Relaxed structures: VO2

One point defect at a time was put into VO2: O vacancy; V vacancy. The perfect cell has 24 atoms. Its lattice was held, and the atoms relaxed.

A neutral O vacancy in VO2 (P42/mnm), 24-atom cell, spin-polarized, relaxed in PBEsol (VASP):
{"group": "Imm2", "cell": {"a": 6.42, "b": 11.226, "c": 6.42}, "sites": [["O", "2a", 0, 0, 0.2898], ["O", "2a", 0, 0, 0.7079], ["O", "2b", 0, 0.5, 0.6614], ["O", "4d", 0, 0.2408, 0.7116], ["O", "4d", 0, 0.2476, 0.2998], ["O", "8e", 0.1978, 0.3805, 0.0022], ["O", "8e", 0.2097, 0.124, 0.9989], ["V", "2a", 0, 0, 0.9963], ["V", "2b", 0, 0.5, 0.9395], ["V", "4d", 0, 0.1149, 0.4989], ["V", "4d", 0, 0.2492, 0.0112], ["V", "4d", 0, 0.3503, 0.52]]}

A neutral V vacancy in VO2 (P42/mnm), 24-atom cell, spin-polarized, relaxed in PBEsol (VASP):
{"group": "C2", "cell": {"a": 12.932, "b": 6.42, "c": 6.42, "beta": 119.77}, "sites": [["O", "4c", 0, 0.8606, 0.8126], ["O", "4c", 0.0003, 0.3816, 0.2948], ["O", "4c", 0.1198, 0.1688, 0.1199], ["O", "4c", 0.1286, 0.5652, 0.1263], ["O", "4c", 0.1347, 0.0906, 0.6298], ["O", "4c", 0.1372, 0.6701, 0.636], ["O", "4c", 0.2479, 0.8769, 0.4442], ["O", "4c", 0.2493, 0.8734, 0.0473], ["V", "2a", 0, 0.3356, 0], ["V", "4c", 0.1186, 0.4072, 0.6194], ["V", "4c", 0.1218, 0.8538, 0.0837], ["V", "4c", 0.2334, 0.9027, 0.708]]}
